Relaxed structures: PdGe

Films of PdGe with (010) faces were cut to different thicknesses. Each has the bulk's composition, and bare surfaces. The in-plane lattice was held at the bulk's, and all atoms relaxed.

PdGe (Pnma), relaxed in PBEsol (GPAW):
{"group": "Pnma", "cell": {"a": 5.716, "b": 3.57, "c": 6.203}, "sites": [["Ge", "4c", 0.1839, 0.25, 0.4194], ["Pd", "4c", 0.005, 0.25, 0.8109]]}

The (010) surface of PdGe (Pnma), 3.6 Å film, relaxed in PBEsol (GPAW):
8
Lattice="6.2029 0 0 0 5.7153 0 0 0 14.7849" pbc="T T F"
Ge 3.101 1.429 6.044
Ge 0 4.286 6.044
Pd 1.551 0 7.392
Pd 4.652 0 7.392
Pd 1.551 2.858 7.392
Pd 4.652 2.858 7.392
Ge 0 1.429 8.741
Ge 3.101 4.286 8.741

The (010) surface of PdGe (Pnma), 5.4 Å film, relaxed in PBEsol (GPAW):
12
Lattice="6.2029 0 0 0 5.7153 0 0 0 16.5698" pbc="T T F"
Ge 2.726 1.033 6.586
Ge 0.376 3.891 6.586
Pd 5.012 0.067 6.682
Pd 4.292 2.925 6.682
Ge 5.758 1.789 8.285
Pd 1.909 2.806 8.285
Ge 3.546 4.647 8.285
Pd 1.193 5.663 8.285
Pd 5.012 0.067 9.888
Pd 4.292 2.925 9.888
Ge 2.726 1.033 9.984
Ge 0.376 3.891 9.984

The (010) surface of PdGe (Pnma), 7.1 Å film, relaxed in PBEsol (GPAW):
16
Lattice="6.2029 0 0 0 5.7153 0 0 0 18.3547" pbc="T T F"
Ge 2.699 0.996 6.549
Ge 0.402 3.854 6.549
Pd 5.013 0.034 6.69
Pd 4.291 2.891 6.69
Ge 5.738 1.772 8.294
Pd 1.906 2.796 8.272
Ge 3.567 4.629 8.294
Pd 1.196 5.654 8.272
Pd 5.007 0.061 10.082
Ge 2.636 1.086 10.061
Pd 4.297 2.919 10.082
Ge 0.465 3.944 10.061
Pd 1.912 2.824 11.665
Pd 1.19 5.682 11.665
Ge 5.801 1.862 11.806
Ge 3.503 4.719 11.806

The (010) surface of PdGe (Pnma), 8.9 Å film, relaxed in PBEsol (GPAW):
20
Lattice="6.2029 0 0 0 5.7153 0 0 0 20.1396" pbc="T T F"
Ge 2.691 1.025 6.551
Ge 0.41 3.883 6.551
Pd 5.023 0.053 6.698
Pd 4.282 2.911 6.698
Ge 5.744 1.801 8.283
Pd 1.908 2.818 8.311
Ge 3.56 4.659 8.283
Pd 1.194 5.675 8.311
Pd 5.018 0.052 10.07
Ge 2.636 1.063 10.07
Pd 4.286 2.91 10.07
Ge 0.465 3.921 10.07
Pd 1.908 2.818 11.829
Pd 1.194 5.675 11.829
Ge 5.744 1.801 11.856
Ge 3.56 4.659 11.856
Pd 5.023 0.053 13.442
Pd 4.282 2.911 13.442
Ge 2.691 1.025 13.588
Ge 0.41 3.883 13.588
